Relaxed structures: YGaAlAs3

In YGaAlAs3, a fraction x of the Al atoms was replaced by B. Every composition used one cell of 12 atoms with 2 of these sites, and the atoms and the lattice relaxed.

YGaAlAs3 (C2221), relaxed in LDA (CP2K):
{"group": "C222_1", "cell": {"a": 6.003, "b": 17.158, "c": 5.894}, "sites": [["Al", "4b", 0, 0.2524, 0.25], ["As", "4a", 0.2175, 0.5, 0], ["As", "8c", 0.2299, 0.3252, 0.5285], ["Ga", "4b", 0, 0.4148, 0.75], ["Y", "4b", 0, 0.0896, 0.75]]}

Y2Ga2AlBAs6 (C2), relaxed in PBEsol (our DFT code):
{"group": "C2", "cell": {"a": 5.806, "b": 17.993, "c": 5.512, "beta": 90.84}, "sites": [["Al", "2a", 0, 0.2516, 0], ["As", "4c", 0.2018, 0.5, 0.7617], ["As", "4c", 0.2148, 0.6839, 0.2679], ["As", "4c", 0.2342, 0.8172, 0.7024], ["B", "2b", 0, 0.7493, 0.5], ["Ga", "2a", 0, 0.597, 0], ["Ga", "2b", 0, 0.4059, 0.5], ["Y", "2a", 0, 0.9109, 0], ["Y", "2b", 0, 0.0832, 0.5]]}

Y2Ga2AlBAs6 (C2), relaxed in r2SCAN (our DFT code):
{"group": "C2", "cell": {"a": 5.833, "b": 17.843, "c": 5.639, "beta": 90.75}, "sites": [["Al", "2a", 0, 0.2519, 0], ["As", "4c", 0.205, 0.4998, 0.7607], ["As", "4c", 0.213, 0.6835, 0.2609], ["As", "4c", 0.2383, 0.8176, 0.7003], ["B", "2b", 0, 0.7495, 0.5], ["Ga", "2a", 0, 0.5952, 0], ["Ga", "2b", 0, 0.4075, 0.5], ["Y", "2a", 0, 0.9092, 0], ["Y", "2b", 0, 0.0848, 0.5]]}

Y2Ga2AlBAs6 (C2), relaxed in LDA (CP2K):
{"group": "C2", "cell": {"a": 5.752, "b": 17.867, "c": 5.47, "beta": 90.85}, "sites": [["Al", "2a", 0, 0.2516, 0], ["As", "4c", 0.202, 0.5, 0.762], ["As", "4c", 0.2165, 0.6837, 0.2683], ["As", "4c", 0.2336, 0.8173, 0.7039], ["B", "2b", 0, 0.7493, 0.5], ["Ga", "2a", 0, 0.5973, 0], ["Ga", "2b", 0, 0.4058, 0.5], ["Y", "2a", 0, 0.9113, 0], ["Y", "2b", 0, 0.0827, 0.5]]}

YGaBAs3 (C2221), unstable to distortion according to a learned potential, relaxed in PBEsol (our DFT code):
{"group": "C222_1", "cell": {"a": 5.431, "b": 19.36, "c": 4.85}, "sites": [["As", "4a", 0.1825, 0.5, 0], ["As", "8c", 0.243, 0.1913, 0.9907], ["B", "4b", 0, 0.2503, 0.25], ["Ga", "4b", 0, 0.3953, 0.75], ["Y", "4b", 0, 0.0832, 0.75]]}

YGaBAs3 (C2221), unstable to distortion according to a learned potential, relaxed in r2SCAN (our DFT code):
{"group": "C222_1", "cell": {"a": 5.532, "b": 18.85, "c": 5.113}, "sites": [["As", "4a", 0.1932, 0.5, 0], ["As", "8c", 0.2493, 0.3101, 0.5036], ["B", "4b", 0, 0.2506, 0.25], ["Ga", "4b", 0, 0.399, 0.75], ["Y", "4b", 0, 0.0853, 0.75]]}
